MoW2O8 (Amm2)

The starting structure is that of W3O8 (Cmmm), with 1/3 of the W replaced by Mo in one ordered arrangement.

Structure relaxed by r2SCAN in our DFT code. Relaxed separately: PBEsol (our DFT code), the hybrid HSE06 (our DFT code) and the hybrid HSEsol (our DFT code).

Computing times, on virtual CPUs of a shared AMD EPYC server
Method | k-points | One run
r2SCAN (our DFT code) | 8×6×6 | 78 s on 1 CPU
r2SCAN (VASP) | 8×6×6 | not given
PBEsol (our DFT code) | 8×6×6 | 59 s on 1 CPU
MGGAC (VASP) | 8×6×6 | not given
r2SCAN+rVV10 (VASP) | 8×6×6 | not given
HSE06 (our DFT code) | 8×6×6 | 66 s on 6 CPUs
HSEsol (our DFT code) | 8×6×6 | 97 s on 4 CPUs
PBEsol+DMFT (w2dynamics) | 10×6×6 | not given
One run is the wall time to compute the 11-atom cell from scratch, at fixed geometry with those k-points, plus any analysis of its bands, orbitals and charges, which differs between methods. DMFT's k-points and times are for primitive cells, which can have fewer atoms, and one run covers its bands and all the iterations of its loop.

HSE06 tends to make a metal's bands too wide and its moments too large, so a GGA is often nearer to measurement. HSEsol tends to make a metal's bands too wide and its moments too large, so a GGA is often nearer to measurement. HSEsol is HSE06's screened hybrid on PBEsol in place of PBE. The density of states is a broadened average over interpolated bands, and can be 20% or more from the value at the Fermi level itself.

Orthorhombic, Amm2 (No. 38), with a = 3.779 Å, b = 6.523 Å, c = 10.167 Å
O 4d (0, 0.194, 0.1417), 4d (0, 0.313, 0.3543), 2a (0, 0, 0.5008), 2b (1/2, 0, 0.0014), 2b (1/2, 0, 0.3096), 2b (1/2, 0, 0.6929)
Mo 2a (0, 0, 0.3163)
W 2a (0, 0, 0.6856), 2a (0, 0, 0.0014)

At 0 K, PBEsol finds no imaginary vibration at the zone centre, though the machine-learned potential PET-MAD-S 1.6 finds it unstable, with imaginary vibration at the zone centre (down to 43i cm⁻¹).

Formation energy (eV/atom): r2SCAN gives −2.183, PBEsol gives −2.101, HSE06 gives −1.949
Bulk modulus (GPa): PBEsol gives 269
Density of states within 0.4 eV of E_F (states/eV per atom): r2SCAN gives 0.28, PBEsol gives 0.30, HSE06 gives 0.15, HSEsol gives 0.15
Shear modulus (GPa): PBEsol gives 130